Tetragonal MnCdS2 from first principles

This crystal was modelled from MnCoS2 (P-4m2) by replacing Co by Cd.

VASP relaxed the cell in r2SCAN+rVV10, with PBE PAW potentials (S, Mn_pv, Cd), a 500 eV cutoff, Gaussian smearing of 0.1 eV. That geometry also served for the hybrid HSE06 (VASP). A copy was also relaxed with rev-vdW-DF2 (VASP).

Computing times, on virtual CPUs of a shared Intel Xeon server
Method | k-points | One run
r2SCAN+rVV10 (VASP) | 10×10×7 | not given
rev-vdW-DF2 (VASP) | 10×10×7 | not given
r2SCAN (VASP) | 10×10×7 | not given
rMGGAC (VASP) | 10×10×7 | not given
HSE06 (VASP) | 10×10×8 | not given
RPA@r2SCAN (VASP) | n/a | not given
PBEsol+DMFT (w2dynamics) | 12×10×10 | 8.5 min on 8 CPUs
One run is the wall time to compute the 4-atom cell from scratch, at fixed geometry with those k-points, plus any analysis of its bands, orbitals and charges, which differs between methods. HSE06 (VASP) takes its exact exchange from every second k-point along each axis. The RPA's time for a cell covers about twenty starts of its program, on the primitive cell and several k-meshes, which count as one run. DMFT's k-points and times are for primitive cells, which can have fewer atoms, and one run covers its bands and all the iterations of its loop.

The cell's proportions changed by 49% as it relaxed. A machine-learned potential finds that this structure, once disturbed, distorts and gains at least 84 meV per atom. The formation energy's elemental references include antiferromagnetic fcc Mn and the S8 molecule. Bulk MnCdS2 was computed with parallel spins. At its relaxed geometry under rev-vdW-DF2, the lower of two antiparallel starts ends about 100 meV per magnetic atom lower, so the moment, gap and stability given are not the ground state's. A review of the runs doubts the formation energy from HSE06 (VASP), as the reference from which the result counts may be unsound.

The crystal is tetragonal, P-4m2 (No. 115), with a = 4.496 Å, c = 4.110 Å. Its sites are S 2g (0, 1/2, 0.291); Mn 1b (1/2, 1/2, 0); Cd 1a (0, 0, 0).

Property | Method and value
Band gap (eV) | r2SCAN+rVV10 gives 1.41, HSE06 gives 2.14, rev-vdW-DF2 gives 0.75
Formation energy (eV/atom) | r2SCAN+rVV10 gives −0.773, rev-vdW-DF2 gives −0.422
Spin moment per atom (μB) | r2SCAN+rVV10 gives 1.25, HSE06 gives 1.25, rev-vdW-DF2 gives 1.25
Volume per atom (Å³) | r2SCAN+rVV10 gives 20.78, rev-vdW-DF2 gives 20.70

In r2SCAN+rVV10 the valence edge is mainly S p and Mn d; the conduction edge is mainly Cd s and S s. Dynamical mean-field theory (PBEsol+DMFT in w2dynamics; U = 6 eV and J = 0.76 eV on Mn d; a static U of 3 eV on S p) describes the paramagnet at 600 K. Such results depend on U and J, and a gap is typically 0.6 eV off. The paramagnet is an insulator, whose gap is set by a wide band with few states. It has a gap of about 1.6 eV and unscreened d moments of up to 4.8 μB.

The RPA's numerical error is about 5 meV per atom in a crystal with a clear gap and 15 in one without (40 in a magnetic metal), or at times three times that, so it doesn't resolve smaller differences. Its formation energies count from magnetic elements whose own energies can be 0.1 to 0.2 eV per atom off. In RPA@r2SCAN (VASP), at the r2SCAN+rVV10 geometry, this crystal's formation energy from the elements is −0.863 eV/atom.